Trigonal Li2HgSi2O6 from first principles

This crystal was modelled from Li2MgSi2O6 (R-3; itself made from Na2MgC2O6 by substitution) by replacing Mg by Hg.

How was it computed?
Structure relaxed by PBE in the program Quantum ESPRESSO. Also run on that structure: the hybrid HSE06@PBE (GPAW). Relaxed separately: the machine-learned potential MACE-MPA-0.

Computing times, on virtual CPUs of a shared server
Method | k-points | One run
PBE (Quantum ESPRESSO) | 7×7×7 | 2.9 min on 2 CPUs
rSCAN (VASP) | 7×7×7 | not given
HSE06@PBE (GPAW) | 4×4×4 | not given
MACE-MPA-0 | n/a | under 1 s on 1 CPU
One run is the wall time to compute the 11-atom cell from scratch, at fixed geometry with those k-points, plus any analysis of its bands, orbitals and charges, which differs between methods.

A machine-learned potential finds that this structure, once disturbed, distorts and gains at least 238 meV per atom. Spin-orbit coupling is left out of the properties listed below, though the crystal holds Hg.

Where are the atoms?
The crystal is trigonal (R-3). Its primitive cell in extended XYZ format, in Å:
11
Lattice="5.3453 0 0 -2.6726 -4.6291 0 0 3.0861 -5.9571" pbc="T T T"
Li 0 0 -3.919
Li 2.673 -1.543 -2.038
O 1.587 -3.016 -1.44
O 1.94 0.134 -1.44
O -0.854 -1.747 -1.44
O 1.085 1.473 -4.517
O 3.527 0.203 -4.517
O 0.733 -1.677 -4.517
Hg 0 0 0
Si 2.673 1.543 -4.568
Si 0 -3.086 -1.389

What is known of its stability?
At 0 K, MACE-MPA-0 finds it unstable against strain.

What does the calculation predict?
Property | Method and value
Band gap (eV) | PBE gives 1.58, HSE06@PBE gives 3.13
Formation energy (eV/atom) | PBE gives −1.843, MACE-MPA-0 gives −1.975
Volume per atom (Å³) | PBE gives 13.40, MACE-MPA-0 gives 14.27
Harmonic-mean electron mass (m_e) | PBE gives 0.425

In PBE the gap is indirect; the valence edge is mainly O p. Local-orbital LDA in the program SIESTA disagrees on the volume per atom, giving 11.11 Å³.